Relaxed structures: MgPt5As

In MgPt5As, one As atom in 4 was replaced by Si or Sb. All runs used one cell of 28 atoms, in which the atoms and the lattice relaxed.

MgPt5As (P4/mmm), relaxed in r2SCAN (VASP):
{"group": "P4/mmm", "cell": {"a": 3.951, "c": 7.125}, "sites": [["As", "1d", 0.5, 0.5, 0.5], ["Mg", "1a", 0, 0, 0], ["Pt", "1c", 0.5, 0.5, 0], ["Pt", "4i", 0, 0.5, 0.279]]}

MgPt5As (P4/mmm), relaxed in PBEsol (VASP):
{"group": "P4/mmm", "cell": {"a": 3.934, "c": 7.075}, "sites": [["As", "1d", 0.5, 0.5, 0.5], ["Mg", "1a", 0, 0, 0], ["Pt", "1c", 0.5, 0.5, 0], ["Pt", "4i", 0, 0.5, 0.2793]]}

MgPt5As (P4/mmm), relaxed in MS0 (VASP):
{"group": "P4/mmm", "cell": {"a": 3.908, "c": 7.046}, "sites": [["As", "1d", 0.5, 0.5, 0.5], ["Mg", "1a", 0, 0, 0], ["Pt", "1c", 0.5, 0.5, 0], ["Pt", "4i", 0, 0.5, 0.2786]]}

Si substituting for As in MgPt5As (P4/mmm), 1 in 4, relaxed in r2SCAN (VASP):
{"group": "I4/mmm", "cell": {"a": 7.883, "c": 14.207}, "sites": [["As", "2a", 0, 0, 0], ["As", "4c", 0, 0.5, 0], ["Mg", "8f", 0.25, 0.25, 0.25], ["Pt", "4d", 0, 0.5, 0.25], ["Pt", "4e", 0, 0, 0.2516], ["Pt", "16n", 0, 0.2475, 0.3934], ["Pt", "16n", 0, 0.2501, 0.1111], ["Si", "2b", 0, 0, 0.5]]}

Si substituting for As in MgPt5As (P4/mmm), 1 in 4, relaxed in PBEsol (VASP):
{"group": "I4/mmm", "cell": {"a": 7.851, "c": 14.112}, "sites": [["As", "2a", 0, 0, 0], ["As", "4c", 0, 0.5, 0], ["Mg", "8f", 0.25, 0.25, 0.25], ["Pt", "4d", 0, 0.5, 0.25], ["Pt", "4e", 0, 0, 0.2514], ["Pt", "16n", 0, 0.2476, 0.3931], ["Pt", "16n", 0, 0.2501, 0.1109], ["Si", "2b", 0, 0, 0.5]]}

Si substituting for As in MgPt5As (P4/mmm), 1 in 4, relaxed in MS0 (VASP):
{"group": "I4/mmm", "cell": {"a": 7.8, "c": 14.045}, "sites": [["As", "2a", 0, 0, 0], ["As", "4c", 0, 0.5, 0], ["Mg", "8f", 0.25, 0.25, 0.25], ["Pt", "4d", 0, 0.5, 0.25], ["Pt", "4e", 0, 0, 0.2515], ["Pt", "16n", 0, 0.2478, 0.3927], ["Pt", "16n", 0, 0.25, 0.1113], ["Si", "2b", 0, 0, 0.5]]}

Sb substituting for As in MgPt5As (P4/mmm), 1 in 4, relaxed in r2SCAN (VASP):
{"group": "I4/mmm", "cell": {"a": 7.912, "c": 14.476}, "sites": [["As", "2a", 0, 0, 0], ["As", "4c", 0, 0.5, 0], ["Mg", "8f", 0.25, 0.25, 0.25], ["Pt", "4d", 0, 0.5, 0.25], ["Pt", "4e", 0, 0, 0.2485], ["Pt", "16n", 0, 0.2495, 0.1102], ["Pt", "16n", 0, 0.2542, 0.3841], ["Sb", "2b", 0, 0, 0.5]]}

Sb substituting for As in MgPt5As (P4/mmm), 1 in 4, relaxed in PBEsol (VASP):
{"group": "I4/mmm", "cell": {"a": 7.876, "c": 14.386}, "sites": [["As", "2a", 0, 0, 0], ["As", "4c", 0, 0.5, 0], ["Mg", "8f", 0.25, 0.25, 0.25], ["Pt", "4d", 0, 0.5, 0.25], ["Pt", "4e", 0, 0, 0.2484], ["Pt", "16n", 0, 0.2496, 0.1101], ["Pt", "16n", 0, 0.2542, 0.3841], ["Sb", "2b", 0, 0, 0.5]]}

Sb substituting for As in MgPt5As (P4/mmm), 1 in 4, relaxed in MS0 (VASP):
{"group": "I4/mmm", "cell": {"a": 7.818, "c": 14.354}, "sites": [["As", "2a", 0, 0, 0], ["As", "4c", 0, 0.5, 0], ["Mg", "8f", 0.25, 0.25, 0.25], ["Pt", "4d", 0, 0.5, 0.25], ["Pt", "4e", 0, 0, 0.2483], ["Pt", "16n", 0, 0.2496, 0.1106], ["Pt", "16n", 0, 0.2543, 0.3834], ["Sb", "2b", 0, 0, 0.5]]}
